Tetragonal Tl3InF4 from first principles

This crystal was derived from TlF (P4/nmm) by replacing 25% of the Tl by In in an ordered pattern.

Our DFT code relaxed the cell in r2SCAN+rVV10, with our DFT code's soft PAW datasets, plane waves to 500 eV, Gaussian smearing of 0.02 eV. That geometry also served for the hybrid HSE06 (our DFT code). A copy was also relaxed with rVV10 (our DFT code).

Computing times, on virtual CPUs of a shared AMD EPYC server
Method | k-points | One run
r2SCAN+rVV10 (our DFT code) | 5×5×5 | 31 s on 1 CPU
rVV10 (our DFT code) | 5×5×5 | 22 s on 1 CPU
LMBJ (VASP) | 5×5×5 | not given
HSE06 (our DFT code) | 3×3×3 | 43 s on 1 CPU
One run is the wall time to compute the 8-atom cell from scratch, at fixed geometry with those k-points, plus any analysis of its bands, orbitals and charges, which differs between methods.

A machine-learned potential finds that this structure, once disturbed, distorts and gains at least 16 meV per atom. Spin-orbit coupling is left out of the properties listed below, though the crystal holds Tl.

Band gap (eV): r2SCAN+rVV10 gives 2.14, HSE06 gives 2.51, rVV10 gives 1.99
Formation energy (eV/atom): r2SCAN+rVV10 gives −1.875, rVV10 gives −1.819
Volume per atom (Å³): r2SCAN+rVV10 gives 19.89, rVV10 gives 21.14
Harmonic-mean electron mass (m_e): r2SCAN+rVV10 gives 0.346, rVV10 gives 0.340

In r2SCAN+rVV10 the gap is indirect; the valence edge is mainly In s; the conduction edge is mainly Tl p.

At 0 K, r2SCAN+rVV10 finds it unstable, with imaginary vibration at the zone centre (down to 117i cm⁻¹).

The crystal is tetragonal (I4mm). Its primitive cell in fractional coordinates:
a, b, c = 5.073, 5.073, 7.149 Å; α, β, γ = 110.78°, 110.78°, 90°
F 0.0574 0.0574 0.6149
F 0.5614 0.5614 0.6229
F 0.4339 0.9339 0.3677
F 0.9339 0.4339 0.3677
In 0.88 0.88 0.2601
Tl 0.3657 0.3657 0.2313
Tl 0.6339 0.1339 0.7677
Tl 0.1339 0.6339 0.7677